Relaxed structures: In5GaSe6

In a sheet of In5GaSe6, a fraction x of the In atoms was replaced by Al. Every composition used one cell of 12 atoms with 5 of these sites, and the atoms and the in-plane lattice relaxed.

A sheet of Al2In3GaSe6, relaxed in r2SCAN (VASP):
12
Lattice="10.3018 0.0079 0 -0.7319 3.8058 0 0 0 18.2775" pbc="T T F"
Se 2.203 0.424 6.619
Se 8.896 1.711 6.637
Se 5.104 2.955 6.563
Al 2.972 2.545 7.593
Ga 0.012 0.002 7.743
In 6.595 1.268 8.009
In 2.939 2.539 10.269
In 0.008 0.002 10.369
Al 6.652 1.279 10.698
Se 2.232 0.429 11.698
Se 8.778 1.688 11.719
Se 5.206 2.974 11.673

A sheet of Al2In3GaSe6, relaxed in PBEsol (GPAW):
12
Lattice="10.1935 0.0038 0 -0.7257 3.7735 0 0 0 18.2775" pbc="T T F"
Se 5.066 2.931 6.543
Se 2.178 0.419 6.595
Se 8.786 1.69 6.623
Al 2.944 2.523 7.612
Ga 0.008 0.002 7.76
In 6.521 1.254 8.005
In 2.918 2.518 10.271
In 0.005 0.001 10.365
Al 6.576 1.265 10.676
Se 2.211 0.425 11.703
Se 8.696 1.672 11.734
Se 5.14 2.945 11.703

A sheet of Al3In2GaSe6, relaxed in r2SCAN (VASP):
12
Lattice="10.1825 0.0066 0 -0.7239 3.7641 0 0 0 18.2019" pbc="T T F"
Se 5.053 2.923 6.454
Se 2.128 0.409 6.609
Se 8.834 1.699 6.727
Al 2.942 2.518 7.501
Ga 0.015 0.003 7.932
In 6.498 1.25 7.931
In 2.905 2.51 10.178
Al 0.05 0.01 10.445
Al 6.544 1.258 10.6
Se 8.764 1.686 11.495
Se 2.116 0.407 11.604
Se 5.15 2.942 11.663

A sheet of Al3In2GaSe6, relaxed in PBEsol (GPAW):
12
Lattice="10.0845 0.0027 0 -0.7183 3.7352 0 0 0 18.2019" pbc="T T F"
Se 5.017 2.902 6.438
Se 2.105 0.405 6.577
Se 8.735 1.68 6.698
Al 2.915 2.497 7.524
Ga 0.015 0.003 7.924
In 6.431 1.237 7.927
In 2.881 2.491 10.186
Al 0.05 0.01 10.44
Al 6.475 1.245 10.582
Se 8.68 1.669 11.532
Se 2.111 0.406 11.625
Se 5.085 2.915 11.685

A sheet of Al4InGaSe6, relaxed in r2SCAN (VASP):
12
Lattice="10.06 0.0009 0 -0.7173 3.7296 0 0 0 18.1264" pbc="T T F"
Se 2.108 0.405 6.548
Se 5.082 2.911 6.586
Se 8.643 1.662 6.727
Al 2.884 2.488 7.532
Al 6.472 1.245 7.776
Ga 0.009 0.002 7.929
In 2.851 2.482 10.19
Al 0.049 0.009 10.445
Al 6.453 1.241 10.36
Se 8.616 1.657 11.433
Se 5.12 2.918 11.528
Se 2.087 0.401 11.632

A sheet of Al4InGaSe6, relaxed in PBEsol (GPAW):
12
Lattice="9.9734 -0.0014 0 -0.712 3.702 0 0 0 18.1264" pbc="T T F"
Se 2.085 0.401 6.522
Se 5.041 2.889 6.549
Se 8.568 1.648 6.694
Al 2.861 2.47 7.548
Al 6.41 1.233 7.775
Ga 0.01 0.002 7.924
In 2.83 2.464 10.194
Al 0.05 0.01 10.441
Al 6.392 1.229 10.357
Se 8.539 1.642 11.473
Se 5.065 2.894 11.558
Se 2.085 0.401 11.651

A sheet of Al5GaSe6, relaxed in r2SCAN (VASP):
12
Lattice="9.9382 -0.0028 0 -0.7099 3.6916 0 0 0 18.0508" pbc="T T F"
Se 2.122 0.408 6.605
Se 8.54 1.642 6.626
Se 4.978 2.871 6.568
Al 6.398 1.23 7.698
Al 2.848 2.462 7.702
Ga 0 0 7.842
Al 0.019 0.004 10.339
Al 6.366 1.224 10.276
Al 2.857 2.463 10.28
Se 2.146 0.413 11.436
Se 8.512 1.637 11.42
Se 4.975 2.871 11.445

A sheet of Al5GaSe6, relaxed in PBEsol (GPAW):
12
Lattice="9.8633 -0.0039 0 -0.705 3.6659 0 0 0 18.0508" pbc="T T F"
Se 4.94 2.851 6.526
Se 2.106 0.405 6.572
Se 8.472 1.629 6.591
Al 6.343 1.22 7.698
Al 2.831 2.445 7.704
Ga 9.155 3.661 7.836
Al 0.019 0.004 10.338
Al 6.315 1.214 10.276
Al 2.84 2.447 10.28
Se 2.135 0.411 11.471
Se 8.445 1.624 11.456
Se 4.939 2.851 11.485
